Relaxed structures: HfZnGa2

One point defect at a time was put into HfZnGa2: Ga vacancy; Hf vacancy. The perfect cell has 32 atoms. Its lattice was held, and the atoms relaxed.

A neutral Ga vacancy in HfZnGa2 (P4/mmm), 32-atom cell, relaxed in r2SCAN (VASP):
{"group": "Immm", "cell": {"a": 8.075, "b": 8.075, "c": 15.826}, "sites": [["Ga", "2b", 0, 0.5, 0.5], ["Ga", "2c", 0, 0, 0.5], ["Ga", "2d", 0, 0.5, 0], ["Ga", "4i", 0, 0, 0.2471], ["Ga", "4j", 0, 0.5, 0.2481], ["Ga", "8k", 0.25, 0.25, 0.25], ["Ga", "8n", 0.2361, 0.2416, 0], ["Hf", "8m", 0.2438, 0.5, 0.3741], ["Hf", "8m", 0.2496, 0.5, 0.1248], ["Zn", "8l", 0, 0.2428, 0.122], ["Zn", "8l", 0, 0.2479, 0.3767]]}

A neutral Ga vacancy in HfZnGa2 (P4/mmm), 32-atom cell, relaxed in PBEsol (GPAW):
{"group": "Immm", "cell": {"a": 8.061, "b": 8.061, "c": 15.8}, "sites": [["Ga", "2b", 0, 0.5, 0.5], ["Ga", "2c", 0, 0, 0.5], ["Ga", "2d", 0, 0.5, 0], ["Ga", "4i", 0, 0, 0.2476], ["Ga", "4j", 0, 0.5, 0.2483], ["Ga", "8k", 0.25, 0.25, 0.25], ["Ga", "8n", 0.2357, 0.2413, 0], ["Hf", "8m", 0.2444, 0.5, 0.374], ["Hf", "8m", 0.2497, 0.5, 0.1247], ["Zn", "8l", 0, 0.2429, 0.1223], ["Zn", "8l", 0, 0.2483, 0.3768]]}

A neutral Hf vacancy in HfZnGa2 (P4/mmm), 32-atom cell, relaxed in r2SCAN (VASP):
{"group": "I4/mmm", "cell": {"a": 8.075, "c": 15.826}, "sites": [["Ga", "16n", 0, 0.2407, 0.1208], ["Ga", "16n", 0, 0.2532, 0.3755], ["Hf", "2b", 0, 0, 0.5], ["Hf", "4c", 0, 0.5, 0], ["Hf", "4d", 0, 0.5, 0.25], ["Hf", "4e", 0, 0, 0.2522], ["Zn", "8f", 0.25, 0.25, 0.25], ["Zn", "8h", 0.2398, 0.2398, 0]]}

A neutral Hf vacancy in HfZnGa2 (P4/mmm), 32-atom cell, relaxed in PBEsol (GPAW):
{"group": "I4/mmm", "cell": {"a": 8.061, "c": 15.8}, "sites": [["Ga", "16n", 0, 0.2412, 0.1207], ["Ga", "16n", 0, 0.253, 0.3754], ["Hf", "2b", 0, 0, 0.5], ["Hf", "4c", 0, 0.5, 0], ["Hf", "4d", 0, 0.5, 0.25], ["Hf", "4e", 0, 0, 0.2518], ["Zn", "8f", 0.25, 0.25, 0.25], ["Zn", "8h", 0.2411, 0.2411, 0]]}
